Cs2CaMgI4Br2 (I4/mmm)

Cs2CaMgI4Br2 was modelled from Cs2CaMgBr6 (Fm-3m) by replacing 66.7% of the Br by I in an ordered pattern.

r2SCAN: meta-GGA DFT (our DFT code), gave the structure
PBEsol: plane-wave DFT (our DFT code), relaxed for itself
PET-OMAD-S: machine-learned potential, relaxed for itself

Computing times, on virtual CPUs of a shared Intel Xeon server
Method | k-points | One run
r2SCAN (our DFT code) | 4×4×4 | 2.7 min on 1 CPU
PBEsol (our DFT code) | 4×4×4 | 98 s on 1 CPU
TM (VASP) | 4×4×4 | not given
r2SCAN+D4 (our DFT code) | 4×4×4 | 1.7 min on 1 CPU
TPSS (VASP) | 4×4×4 | not given
HSE06 (Quantum ESPRESSO) | 2×2×2 | not given
HSE03 (our DFT code) | 2×2×2 | 2.9 min on 1 CPU
PET-OMAD-S | n/a | 1 s on 1 CPU
One run is the wall time to compute the 10-atom cell from scratch, at fixed geometry with those k-points, plus any analysis of its bands, orbitals and charges, which differs between methods.

A machine-learned potential finds that this structure, once disturbed, distorts and gains at least 6 meV per atom. Spin-orbit coupling is left out of the properties listed below, though the crystal holds I. The formation energy's elemental references include the Br2 molecule and the I2 molecule.

Band gap (eV): r2SCAN gives 3.78, PBEsol gives 3.09
Formation energy (eV/atom): r2SCAN gives −1.911, PBEsol gives −1.722, PET-OMAD-S gives −1.682
Volume per atom (Å³): r2SCAN gives 40.34, PBEsol gives 38.70, PET-OMAD-S gives 38.60
Mean static permittivity: r2SCAN gives 11.2
Harmonic-mean electron mass (m_e): r2SCAN gives 0.328, PBEsol gives 0.297

In r2SCAN the gap is direct; the valence edge is mainly I p.

At 0 K, r2SCAN finds a vibration that is very soft or unstable.

The crystal is tetragonal (I4/mmm). Its primitive cell in fractional coordinates:
a, b, c = 8.578, 8.176, 8.176 Å; α, β, γ = 63.28°, 58.36°, 58.36°
Mg 0.5 0.5 0.5
Ca 0 0 0
Br 0.7397 0.2603 0.2603
Br 0.2603 0.7397 0.7397
I 0.2563 0.7437 0.2563
I 0.7437 0.2563 0.7437
I 0.2563 0.2563 0.7437
I 0.7437 0.7437 0.2563
Cs 0.25 0.25 0.25
Cs 0.75 0.75 0.75